Triclinic Pd13Si2 from first principles

The starting structure is a calculated one from the Alexandria database (agm003285665).

r2SCAN: meta-GGA DFT (our DFT code), gave the structure
HSE06: hybrid DFT (our DFT code), at the r2SCAN geometry
PBEsol: plane-wave DFT (our DFT code), relaxed for itself

Computing times, on virtual CPUs of a shared Intel Xeon server
Method | k-points | One run
r2SCAN (our DFT code) | 6×5×5 | 2.2 min on 4 CPUs
r2SCAN (VASP) | 6×5×5 | not given
PBEsol (our DFT code) | 6×5×5 | 3 min on 2 CPUs
r2SCAN+SOC (our DFT code) | 6×5×5 | 6 min on 8 CPUs
HSE06 (our DFT code) | 6×5×5 | 1.8 min on 12 CPUs
One run is the wall time to compute the 15-atom cell from scratch, at fixed geometry with those k-points, plus any analysis of its bands, orbitals and charges, which differs between methods.

HSE06 tends to make a metal's bands too wide and its moments too large, so a GGA is often nearer to measurement. The density of states is a broadened average over interpolated bands, and can be 20% or more from the value at the Fermi level itself.

data_Pd13Si2
_symmetry_space_group_name_H-M 'P-1'
_symmetry_Int_Tables_number 2
_cell_length_a 5.004
_cell_length_b 6.448
_cell_length_c 7.477
_cell_angle_alpha 69.16
_cell_angle_beta 79.45
_cell_angle_gamma 81.02
loop_
_atom_site_label
_atom_site_fract_x
_atom_site_fract_y
_atom_site_fract_z
Si1 0.1778 0.7835 0.4294
Pd1 0 0 0
Pd2 0.046 0.4287 0.6978
Pd3 0.2327 0.1764 0.2183
Pd4 0.7517 0.4019 0.0537
Pd5 0.2483 0.0028 0.6319
Pd6 0.4567 0.3818 0.3966
Pd7 0.4877 0.7996 0.1453

At 0 K, PBEsol finds no imaginary vibration at the zone centre, though the machine-learned potential MACE-MPA-0 finds it unstable, with imaginary vibration in a supercell of 60 atoms (down to 28i cm⁻¹).

Property | Method and value
Formation energy (eV/atom) | r2SCAN gives −0.307, PBEsol gives −0.320
Volume per atom (Å³) | r2SCAN gives 14.70, PBEsol gives 14.31
Bulk modulus (GPa) | PBEsol gives 189
Density of states within 0.4 eV of E_F (states/eV per atom) | r2SCAN gives 0.77, HSE06 gives 0.47, PBEsol gives 0.87
Shear modulus (GPa) | PBEsol gives 42
Debye temperature from elasticity (K) | PBEsol gives 271

It has no band gap in r2SCAN, and the states at the Fermi level are mainly Pd d. It has none in HSE06 either.